Relaxed structures: GaAlN2

Hydrostatic pressure was applied to GaAlN2. The atoms and the lattice relaxed at each pressure.

GaAlN2 (P-4m2), relaxed in WC (SIESTA):
{"group": "P-4m2", "cell": {"a": 3.153, "c": 4.439}, "sites": [["Al", "1c", 0.5, 0.5, 0.5], ["Ga", "1a", 0, 0, 0], ["N", "2g", 0, 0.5, 0.2612]]}

GaAlN2 (P-4m2), at 3 GPa, relaxed in r2SCAN (VASP):
{"group": "P-4m2", "cell": {"a": 3.126, "c": 4.403}, "sites": [["Al", "1c", 0.5, 0.5, 0.5], ["Ga", "1a", 0, 0, 0], ["N", "2g", 0, 0.5, 0.2617]]}

GaAlN2 (P-4m2), at 3 GPa, relaxed in PBEsol (VASP):
{"group": "P-4m2", "cell": {"a": 3.127, "c": 4.4}, "sites": [["Al", "1c", 0.5, 0.5, 0.5], ["Ga", "1a", 0, 0, 0], ["N", "2g", 0, 0.5, 0.2603]]}

GaAlN2 (P-4m2), at 3 GPa, relaxed in WC (SIESTA):
{"group": "P-4m2", "cell": {"a": 3.138, "c": 4.414}, "sites": [["Al", "1c", 0.5, 0.5, 0.5], ["Ga", "1a", 0, 0, 0], ["N", "2g", 0, 0.5, 0.2612]]}

GaAlN2 (P-4m2), at 6 GPa, relaxed in r2SCAN (VASP):
{"group": "P-4m2", "cell": {"a": 3.112, "c": 4.382}, "sites": [["Al", "1c", 0.5, 0.5, 0.5], ["Ga", "1a", 0, 0, 0], ["N", "2g", 0, 0.5, 0.2618]]}

GaAlN2 (P-4m2), at 6 GPa, relaxed in PBEsol (VASP):
{"group": "P-4m2", "cell": {"a": 3.112, "c": 4.379}, "sites": [["Al", "1c", 0.5, 0.5, 0.5], ["Ga", "1a", 0, 0, 0], ["N", "2g", 0, 0.5, 0.2603]]}

GaAlN2 (P-4m2), at 6 GPa, relaxed in WC (SIESTA):
{"group": "P-4m2", "cell": {"a": 3.123, "c": 4.392}, "sites": [["Al", "1c", 0.5, 0.5, 0.5], ["Ga", "1a", 0, 0, 0], ["N", "2g", 0, 0.5, 0.2612]]}

GaAlN2 (P-4m2), at 12 GPa, relaxed in r2SCAN (VASP):
{"group": "P-4m2", "cell": {"a": 3.087, "c": 4.343}, "sites": [["Al", "1c", 0.5, 0.5, 0.5], ["Ga", "1a", 0, 0, 0], ["N", "2g", 0, 0.5, 0.2618]]}

GaAlN2 (P-4m2), at 12 GPa, relaxed in WC (SIESTA):
{"group": "P-4m2", "cell": {"a": 3.096, "c": 4.353}, "sites": [["Al", "1c", 0.5, 0.5, 0.5], ["Ga", "1a", 0, 0, 0], ["N", "2g", 0, 0.5, 0.2613]]}
